Relaxed structures: TiZrNTe2

Sheets with different numbers of (0001) layers were taken from layered TiZrNTe2, stacked as in the bulk. Each sheet stands free in vacuum, and its atoms and in-plane lattice relaxed.

A sheet of TiZrNTe2 (R3m), 1 layer, relaxed in PBE+D3(BJ) (VASP):
5
Lattice="3.3721 0 0 -1.686 2.9203 0 0 0 19.3934" pbc="T T F"
Te 1.686 0.973 6.497
Ti 0 1.947 8.506
N 0 0 9.5
Zr 1.686 0.973 10.692
Te 0 1.947 12.891
